V3Pb4O13Se (R3m)

The starting structure is that of Pb4Sn3O13Te (R3m), with Sn replaced by V, and Te replaced by Se.

Method
VASP relaxed the atoms and the lattice in PBE+U, with PBE PAW potentials (O, V_pv, Se, Pb_d), a 520 eV cutoff, Gaussian smearing of 0.05 eV, U = 3.25 eV on V d and 4×4×4 k-points along the computed cell's own vectors. r2SCAN was run once at that geometry, with no U, from the same starting spins. The spins are collinear and spin–orbit coupling is left out, so no moment has an orbital part. An atom's moment is the part within a sphere round it, so the atoms' moments needn't add up to the cell's. In a test, such moments on V to Ni lay typically 0.2 to 0.4 μB from measured ordered moments. In a test, a search of spin orders like the one below ended with antiparallel spins for three in four known antiferromagnets, and with parallel ones for seven in eight ferromagnets.

Computing times, on virtual CPUs of a shared server
Method | k-points | Work | Runs | Total CPU time
PBE+U (VASP) | 4×4×4 | 1 cell of 21 atoms, relaxed | 3 | 96 min
r2SCAN (VASP) | 4×4×4 | 1 cell of 21 atoms, fixed geometry | 1 | 56 min
A total includes any relaxation, mostly from another method's geometry, and further runs for band edges, spin states, other properties or references, whose cells and meshes can differ.

The PBE+U formation energy is against the pure elements, each relaxed by the same method but with no U on V. It includes the fitted corrections of Wang et al. (2021) that the Materials Project uses: −0.687 eV for each O and −1.700 eV for each V. In a test on known compounds, such values lay typically 0.05 eV per atom from measured enthalpies, and over 0.18 in one case of ten. It doesn't show whether the crystal is stable against other compounds.

Structure
The crystal is trigonal (R3m). Its 21-atom cell in POSCAR format:
V3Pb4O13Se
1.0
3.6312 2.0965 5.956
-3.6312 2.0965 5.956
0 -4.193 5.956
O V Se Pb
13 3 1 4
Direct
0.8215 0.8215 0.4317
0.4326 0.4326 0.8038
0.8215 0.4317 0.8215
0.4326 0.8038 0.4326
0.4317 0.8215 0.8215
0.8038 0.4326 0.4326
0.1815 0.1815 0.5622
0.564 0.564 0.1969
0.1815 0.5622 0.1815
0.564 0.1969 0.564
0.5622 0.1815 0.1815
0.1969 0.564 0.564
0.128 0.128 0.128
0.0008 0.4996 0.4996
0.4996 0.0008 0.4996
0.4996 0.4996 0.0008
0.4989 0.4989 0.4989
0.5134 0.9959 0.9959
0.9959 0.5134 0.9959
0.9959 0.9959 0.5134
0.9992 0.9992 0.9992

Spin moments in μB, in the same order of atoms:
PBE+U: −0.04 −0.01 −0.04 −0.01 −0.04 −0.01 −0.04 −0.01 −0.04 −0.01 −0.04 −0.01 0.00 1.03 1.03 1.03 0.03 0.00 0.00 0.00 −0.01
r2SCAN: −0.05 0.01 −0.05 0.01 −0.05 0.01 −0.05 0.00 −0.05 0.00 −0.05 0.00 0.00 1.00 1.00 1.00 0.06 0.00 0.00 0.00 −0.01

Results
Net spin moment of the 21-atom cell: PBE+U gives 3.00 μB, r2SCAN gives 3.00 μB
Formation energy: PBE+U gives −1.854 eV/atom
Volume: PBE+U gives 12.95 Å³ per atom

In PBE+U the state given has parallel spins, and a gap at the computed k-points. Its spins started with sizes of 3 μB on V. The crystal was first relaxed from a start with parallel spins, and one other pattern of signs was then tried at that geometry. The first state is the one given. The other had antiparallel spins that don't cancel, with a net moment of 1.00 μB for this cell, and lay 11 meV per atom of V above it. An order that wasn't tried may lie lower. The relaxation kept the symmetry of the atoms and their starting spins. Any distortions of under 0.02 Å were then averaged out.